Crystal record: Sc4O5 (I4/m)

The starting structure is a calculated one from the Alexandria database (agm002174360).

Method
We optimised the atoms and lattice with plane-wave r2SCAN in our DFT code, keeping the symmetry. For comparison we relaxed it with PBEsol (our DFT code) and the machine-learned potential MACE-MPA-0.

Computing times, on virtual CPUs of a shared Intel Xeon server
Method | k-points | One run
r2SCAN (our DFT code) | 8×8×8 | 50 s on 2 CPUs
r2SCAN (VASP) | 8×8×8 | not given
PBEsol (our DFT code) | 8×8×8 | 90 s on 1 CPU
r2SCAN (our DFT code, second run) | 8×8×8 | 2.5 min on 1 CPU
HSE06 (our DFT code) | 8×8×8 | 2.3 min on 6 CPUs
MACE-MPA-0 | n/a | under 1 s on 1 CPU
One run is the wall time to compute the 9-atom cell from scratch, at fixed geometry with those k-points, plus any analysis of its bands, orbitals and charges, which differs between methods.

The density of states is a broadened average over interpolated bands, and can be 20% or more from the value at the Fermi level itself.

Structure
The crystal is tetragonal (I4/m). Its primitive cell in JSON:
{"lattice_angstrom": [[-3.4736, 3.4736, 2.1673], [3.4736, -3.4736, 2.1673], [3.4736, 3.4736, -2.1673]], "species": ["O", "O", "O", "O", "O", "Sc", "Sc", "Sc", "Sc"], "fractional": [[0.0, 0.0, 0.0], [0.1848, 0.6022, 0.787], [0.8152, 0.3978, 0.213], [0.3978, 0.1848, 0.5826], [0.6022, 0.8152, 0.4174], [0.1056, 0.2914, 0.397], [0.8944, 0.7086, 0.603], [0.7086, 0.1056, 0.8142], [0.2914, 0.8944, 0.1858]]}

Properties
Property | r2SCAN | PBEsol | MACE-MPA-0
Formation energy (eV/atom) | −3.500 | −3.339 | −3.338
Volume per atom (Å³) | 11.62 | 11.40 | 12.07
Bulk modulus (GPa) | n/a | 171 | 122
Density of states at E_F (states/eV per atom) | 0.31 | 0.30 | n/a
Shear modulus (GPa) | n/a | 104 | 73
Debye temperature from elasticity (K) | n/a | 731 | 616
Highest phonon at Γ (cm⁻¹) | n/a | 474 | 415

It has no band gap in r2SCAN, and the states at the Fermi level are mainly Sc d. It has none in HSE06 either.

Stability
At 0 K, PBEsol finds no imaginary vibration at the zone centre.